Relaxed structures: AlB2N3

In AlB2N3, every Al atom was replaced by Sc, Ga or In. Each began in the structure of AlB2N3, and the atoms and the lattice relaxed within its symmetry.

AlB2N3 (P-6m2), unstable to distortion according to a learned potential, relaxed in r2SCAN+rVV10 (our DFT code):
{"group": "P-6m2", "cell": {"a": 2.715, "c": 19.716}, "sites": [["Al", "2g", 0, 0, 0.3255], ["B", "1a", 0, 0, 0], ["B", "1f", "2/3", "1/3", 0.5], ["B", "2i", "2/3", "1/3", 0.1646], ["N", "1b", 0, 0, 0.5], ["N", "1c", "1/3", "2/3", 0], ["N", "2g", 0, 0, 0.1642], ["N", "2h", "1/3", "2/3", 0.3475]]}

AlB2N3 (P-6m2), unstable to distortion according to a learned potential, relaxed in rVV10 (VASP):
{"group": "P-6m2", "cell": {"a": 2.736, "c": 20.091}, "sites": [["Al", "2g", 0, 0, 0.3259], ["B", "1a", 0, 0, 0], ["B", "1f", "2/3", "1/3", 0.5], ["B", "2i", "2/3", "1/3", 0.1633], ["N", "1b", 0, 0, 0.5], ["N", "1c", "1/3", "2/3", 0], ["N", "2g", 0, 0, 0.1631], ["N", "2h", "1/3", "2/3", 0.3484]]}

ScB2N3 (P-6m2), unstable to distortion according to a learned potential, relaxed in r2SCAN+rVV10 (our DFT code):
{"group": "P-6m2", "cell": {"a": 2.688, "c": 19.077}, "sites": [["B", "1a", 0, 0, 0], ["B", "1f", "2/3", "1/3", 0.5], ["B", "2i", "2/3", "1/3", 0.1681], ["N", "1b", 0, 0, 0.5], ["N", "1c", "1/3", "2/3", 0], ["N", "2g", 0, 0, 0.1661], ["N", "2h", "1/3", "2/3", 0.357], ["Sc", "2g", 0, 0, 0.3017]]}

ScB2N3 (P-6m2), unstable to distortion according to a learned potential, relaxed in rVV10 (VASP):
{"group": "P-6m2", "cell": {"a": 2.704, "c": 19.564}, "sites": [["B", "1a", 0, 0, 0], ["B", "1f", "2/3", "1/3", 0.5], ["B", "2i", "2/3", "1/3", 0.166], ["N", "1b", 0, 0, 0.5], ["N", "1c", "1/3", "2/3", 0], ["N", "2g", 0, 0, 0.1644], ["N", "2h", "1/3", "2/3", 0.3565], ["Sc", "2g", 0, 0, 0.2999]]}

InB2N3 (P-6m2), unstable to distortion according to a learned potential, relaxed in r2SCAN+rVV10 (our DFT code):
{"group": "P-6m2", "cell": {"a": 2.6, "c": 23.466}, "sites": [["B", "1a", 0, 0, 0], ["B", "1f", "2/3", "1/3", 0.5], ["B", "2i", "2/3", "1/3", 0.1391], ["In", "2g", 0, 0, 0.3004], ["N", "1b", 0, 0, 0.5], ["N", "1c", "1/3", "2/3", 0], ["N", "2g", 0, 0, 0.1389], ["N", "2h", "1/3", "2/3", 0.3741]]}

InB2N3 (P-6m2), unstable to distortion according to a learned potential, relaxed in rVV10 (VASP):
{"group": "P-6m2", "cell": {"a": 2.617, "c": 23.816}, "sites": [["B", "1a", 0, 0, 0], ["B", "1f", "2/3", "1/3", 0.5], ["B", "2i", "2/3", "1/3", 0.1383], ["In", "2g", 0, 0, 0.2973], ["N", "1b", 0, 0, 0.5], ["N", "1c", "1/3", "2/3", 0], ["N", "2g", 0, 0, 0.1382], ["N", "2h", "1/3", "2/3", 0.3761]]}

GaB2N3 (P-6m2), held on the lattice of AlB2N3, relaxed in r2SCAN+rVV10 (our DFT code):
{"group": "P-6m2", "cell": {"a": 2.715, "c": 19.698}, "sites": [["B", "1a", 0, 0, 0], ["B", "1f", "2/3", "1/3", 0.5], ["B", "2i", "2/3", "1/3", 0.1607], ["Ga", "2g", 0, 0, 0.3197], ["N", "1b", 0, 0, 0.5], ["N", "1c", "1/3", "2/3", 0], ["N", "2g", 0, 0, 0.1609], ["N", "2h", "1/3", "2/3", 0.3571]]}

GaB2N3 (P-6m2), held on the lattice of AlB2N3, relaxed in rVV10 (VASP):
{"group": "P-6m2", "cell": {"a": 2.735, "c": 20.105}, "sites": [["B", "1a", 0, 0, 0], ["B", "1f", "2/3", "1/3", 0.5], ["B", "2i", "2/3", "1/3", 0.158], ["Ga", "2g", 0, 0, 0.3214], ["N", "1b", 0, 0, 0.5], ["N", "1c", "1/3", "2/3", 0], ["N", "2g", 0, 0, 0.158], ["N", "2h", "1/3", "2/3", 0.3621]]}
